Computed properties of Hf5Al (P-62m)

This crystal was modelled from Ti5Al (P-62m) by replacing Ti by Hf.

VASP relaxed the cell in r2SCAN, with PBE PAW potentials (Al, Hf_pv), a 450 eV cutoff, Gaussian smearing of 0.1 eV. That geometry also served for the hybrid HSE06 (VASP). A copy was also relaxed with PBEsol (VASP) and the machine-learned potential PET-MAD-S 1.6.

Computing times, on virtual CPUs of a shared Intel Xeon server
Method | k-points | One run
r2SCAN (VASP) | 9×9×9 | not given
r2SCAN (GPAW) | 9×9×9 | 2.2 min on 8 CPUs
PBEsol (VASP) | 9×9×9 | not given
revTPSS (VASP) | 9×9×9 | not given
OFR2 (VASP) | 9×9×9 | not given
HSE06 (VASP) | 8×8×8 | not given
HSE12s (VASP) | 8×8×8 | not given
PET-MAD-S 1.6 | n/a | under 1 s on 1 CPU
One run is the wall time to compute the 6-atom cell from scratch, at fixed geometry with those k-points, plus any analysis of its bands, orbitals and charges, which differs between methods. HSE06 (VASP) takes its exact exchange from every second k-point along each axis.

HSE06 tends to make a metal's bands too wide and its moments too large, so a GGA is often nearer to measurement. The density of states is a broadened average over interpolated bands, and can be 20% or more from the value at the Fermi level itself.

The crystal is hexagonal (P-62m). Its primitive cell in JSON:
{"lattice_angstrom": [[5.4238, 0.0, 0.0], [-2.7119, 4.6972, 0.0], [0.0, 0.0, 4.9571]], "species": ["Al", "Hf", "Hf", "Hf", "Hf", "Hf"], "fractional": [[0.0, 0.0, 0.0], [0.6667, 0.3333, 0.0], [0.3333, 0.6667, 0.0], [0.0, 0.6794, 0.5], [0.6794, 0.0, 0.5], [0.3206, 0.3206, 0.5]]}

Property | Method and value
Formation energy (eV/atom) | r2SCAN gives −0.124, PBEsol gives −0.122, PET-MAD-S 1.6 gives −0.111
Volume per atom (Å³) | r2SCAN gives 21.05, PBEsol gives 20.50, PET-MAD-S 1.6 gives 21.31
Bulk modulus (GPa) | PET-MAD-S 1.6 gives 92
Density of states at E_F (states/eV per atom) | r2SCAN gives 0.62, HSE06 gives 0.45, PBEsol gives 0.67
Highest phonon at Γ (cm⁻¹) | PBEsol gives 263, PET-MAD-S 1.6 gives 230

It has no band gap in r2SCAN, and the states at the Fermi level are mainly Hf d. It has none in HSE06 or HSE12s either.

At 0 K, PBEsol finds no imaginary vibration at the zone centre.